Relaxed structures: IrSi

In IrSi, a fraction x of the Ir atoms was replaced by Co. Every composition used one cell of 8 atoms with 4 of these sites, and the atoms and the lattice relaxed.

CoIrSi2 (Pmn21), relaxed in PBEsol (Quantum ESPRESSO):
{"group": "Pmn2_1", "cell": {"a": 3.019, "b": 5.426, "c": 6.19}, "sites": [["Co", "2a", 0, 0.7547, 0.7953], ["Ir", "2a", 0, 0.2579, 0.6978], ["Si", "2a", 0, 0.4224, 0.0641], ["Si", "2a", 0, 0.9422, 0.4428]]}
